Computed properties of La2Bi2O4SeS (Pm)

This crystal was modelled from LaBiO2Se (P21/m) by replacing 50% of the Se by S in an ordered pattern.

Method
HSE06: hybrid DFT (our DFT code), gave the structure
r2SCAN: meta-GGA DFT (our DFT code), relaxed for itself
MACE-MPA-0: machine-learned potential, relaxed for itself

Computing times, on virtual CPUs of a shared AMD EPYC server
Method | k-points | One run
HSE06 (our DFT code) | 4×6×3 | 2.2 min on 2 CPUs
r2SCAN (our DFT code) | 4×6×3 | 82 s on 1 CPU
r2SCAN+D4 (our DFT code) | 4×6×3 | 49 s on 1 CPU
DD-r2SCANH+SOC (our DFT code) | 2×3×2 | 8.4 min on 2 CPUs
HSE06+BSE (VASP) | 4×6×4 | not given
MACE-MPA-0 | n/a | under 1 s on 1 CPU
One run is the wall time to compute the 10-atom cell from scratch, at fixed geometry with those k-points, plus any analysis of its bands, orbitals and charges, which differs between methods. One run of DD-r2SCANH+SOC (our DFT code) leaves out the run for its permittivity. The time of a method with +BSE in its name includes its semilocal bands and screening, but not the run whose gap it borrows.

Spin-orbit coupling is left out of the properties listed below, though the crystal holds Bi. The formation energy's elemental references include the S8 molecule.

Structure
The crystal is monoclinic (Pm). Its primitive cell in POSCAR format:
La2Bi2O4SeS
1.0
-1.9175 0 -6.4471
0 4.0866 0
7.8128 0 -0.0838
O S Se La Bi
4 1 1 2 2
Direct
0.0074 0.75 0.6375
0.9896 0.25 0.3652
0.9781 0.75 0.1097
0.0255 0.25 0.891
0.5532 0.75 0.7359
0.4428 0.25 0.2476
0.1932 0.75 0.4192
0.8023 0.25 0.5903
0.1899 0.75 0.9272
0.818 0.25 0.0763

Properties
Property | Method and value
Band gap (eV) | HSE06 gives 3.27, r2SCAN gives 2.81
Formation energy (eV/atom) | HSE06 gives −2.070, r2SCAN gives −2.206, MACE-MPA-0 gives −2.140
Volume per atom (Å³) | HSE06 gives 20.65, r2SCAN gives 20.78, MACE-MPA-0 gives 21.06
Bulk modulus (GPa) | MACE-MPA-0 gives 62
Harmonic-mean electron mass (m_e) | r2SCAN gives 0.970

In HSE06 the gap is indirect. Excitons were added by the Bethe-Salpeter equation (HSE06+BSE, in VASP), on r2SCAN bands moved rigidly to the gap of HSE06. The equation's k-mesh and limited bands can put its refractive index 5% off, or 10% near the absorption edge. HSE06's gap is often 1 to 3 eV too narrow in a wide-gap crystal, and about 1 eV in a thin film, which puts the excitons too low by as much, and an index up to 15% too high. In HSE06+BSE, the mean refractive index at 589 nm is 2.75.

Stability
At 0 K, HSE06 finds no imaginary vibration at the zone centre. Its HSE06 energy of mixing from LaBiO2Se and LaBiO2S in the P21/m structure is +3 meV/atom.